Relaxed structures: Sc4C2SbTe

One point defect at a time was put into Sc4C2SbTe: Te-on-Sc antisite (site 1 of 2); Sb-on-Sc antisite (site 2 of 2); Te vacancy. The perfect cell has 32 atoms. Its lattice was held, and the atoms relaxed.

A neutral Te-on-Sc antisite (site 1 of 2) in Sc4C2SbTe (P-6m2), 32-atom cell, relaxed in r2SCAN:
{"group": "P3m1", "cell": {"a": 6.989, "c": 13.704}, "sites": [["C", "1b", "1/3", "2/3", 0.2545], ["C", "1b", "1/3", "2/3", 0.7494], ["C", "3d", 0.3339, 0.167, 0.7478], ["C", "3d", 0.3416, 0.1708, 0.251], ["Sb", "1a", 0, 0, 0.0015], ["Sb", "3d", 0.5002, 0.0004, 0], ["Sc", "1a", 0, 0, 0.6602], ["Sc", "1c", "2/3", "1/3", 0.1625], ["Sc", "1c", "2/3", "1/3", 0.8342], ["Sc", "3d", 0.0005, 0.5003, 0.6622], ["Sc", "3d", 0.0043, 0.5022, 0.3427], ["Sc", "3d", 0.1664, 0.3328, 0.8343], ["Sc", "3d", 0.1703, 0.3406, 0.163], ["Te", "1a", 0, 0, 0.3164], ["Te", "1c", "2/3", "1/3", 0.4955], ["Te", "3d", 0.1681, 0.3361, 0.5076]]}

A neutral Te-on-Sc antisite (site 1 of 2) in Sc4C2SbTe (P-6m2), 32-atom cell, relaxed in PBEsol:
{"group": "P3m1", "cell": {"a": 6.875, "c": 13.708}, "sites": [["C", "1b", "1/3", "2/3", 0.2544], ["C", "1b", "1/3", "2/3", 0.7488], ["C", "3d", 0.3337, 0.1669, 0.7475], ["C", "3d", 0.3422, 0.1711, 0.2512], ["Sb", "1a", 0, 0, 0.0014], ["Sb", "3d", 0.5002, 0.0003, 0.9999], ["Sc", "1a", 0, 0, 0.6607], ["Sc", "1c", "2/3", "1/3", 0.1639], ["Sc", "1c", "2/3", "1/3", 0.8334], ["Sc", "3d", 0.0001, 0.5001, 0.6624], ["Sc", "3d", 0.0043, 0.5022, 0.342], ["Sc", "3d", 0.1664, 0.3327, 0.8335], ["Sc", "3d", 0.1699, 0.3398, 0.1642], ["Te", "1a", 0, 0, 0.3185], ["Te", "1c", "2/3", "1/3", 0.4963], ["Te", "3d", 0.1681, 0.3361, 0.5068]]}

A neutral Sb-on-Sc antisite (site 2 of 2) in Sc4C2SbTe (P-6m2), 32-atom cell, relaxed in r2SCAN:
{"group": "P3m1", "cell": {"a": 6.989, "c": 13.704}, "sites": [["C", "1c", "2/3", "1/3", 0.2564], ["C", "1c", "2/3", "1/3", 0.7391], ["C", "3d", 0.1667, 0.3335, 0.742], ["C", "3d", 0.1691, 0.3382, 0.2616], ["Sb", "1a", 0, 0, 0.1837], ["Sb", "1b", "1/3", "2/3", 0.0014], ["Sb", "3d", 0.3522, 0.1761, 0.9948], ["Sc", "1a", 0, 0, 0.8299], ["Sc", "1b", "1/3", "2/3", 0.3462], ["Sc", "1b", "1/3", "2/3", 0.6552], ["Sc", "3d", 0.0011, 0.5006, 0.8269], ["Sc", "3d", 0.3329, 0.1664, 0.6555], ["Sc", "3d", 0.337, 0.1685, 0.3469], ["Sc", "3d", 0.5019, 0.0039, 0.1686], ["Te", "1a", 0, 0, 0.4986], ["Te", "3d", 0.0002, 0.5001, 0.5]]}

A neutral Sb-on-Sc antisite (site 2 of 2) in Sc4C2SbTe (P-6m2), 32-atom cell, relaxed in PBEsol:
{"group": "P3m1", "cell": {"a": 6.875, "c": 13.708}, "sites": [["C", "1c", "2/3", "1/3", 0.2564], ["C", "1c", "2/3", "1/3", 0.74], ["C", "3d", 0.1667, 0.3334, 0.7424], ["C", "3d", 0.1697, 0.3394, 0.261], ["Sb", "1a", 0, 0, 0.1822], ["Sb", "1b", "1/3", "2/3", 0.0011], ["Sb", "3d", 0.3483, 0.1741, 0.995], ["Sc", "1a", 0, 0, 0.8302], ["Sc", "1b", "1/3", "2/3", 0.344], ["Sc", "1b", "1/3", "2/3", 0.657], ["Sc", "3d", 0.0008, 0.5004, 0.8274], ["Sc", "3d", 0.3326, 0.1663, 0.6573], ["Sc", "3d", 0.337, 0.1685, 0.3448], ["Sc", "3d", 0.5018, 0.0035, 0.1687], ["Te", "1a", 0, 0, 0.4987], ["Te", "3d", 0.0003, 0.5001, 0.5001]]}

A neutral Te vacancy in Sc4C2SbTe (P-6m2), 32-atom cell, relaxed in r2SCAN:
{"group": "P-6m2", "cell": {"a": 6.989, "c": 13.704}, "sites": [["C", "2i", "2/3", "1/3", 0.2568], ["C", "6n", 0.1661, 0.3321, 0.2573], ["Sb", "1c", "1/3", "2/3", 0], ["Sb", "3j", 0.3329, 0.1665, 0], ["Sc", "2g", 0, 0, 0.1695], ["Sc", "2h", "1/3", "2/3", 0.3441], ["Sc", "6n", 0.002, 0.501, 0.1681], ["Sc", "6n", 0.3388, 0.1694, 0.3405], ["Te", "3k", 0.5004, 0.0008, 0.5]]}

A neutral Te vacancy in Sc4C2SbTe (P-6m2), 32-atom cell, relaxed in PBEsol:
{"group": "P-6m2", "cell": {"a": 6.875, "c": 13.708}, "sites": [["C", "2h", "1/3", "2/3", 0.2573], ["C", "6n", 0.3343, 0.1671, 0.2573], ["Sb", "1a", 0, 0, 0], ["Sb", "3j", 0.5001, 0.0002, 0], ["Sc", "2g", 0, 0, 0.3432], ["Sc", "2i", "2/3", "1/3", 0.1702], ["Sc", "6n", 0.0035, 0.5018, 0.3409], ["Sc", "6n", 0.1661, 0.3321, 0.1696], ["Te", "3k", 0.1673, 0.3347, 0.5]]}
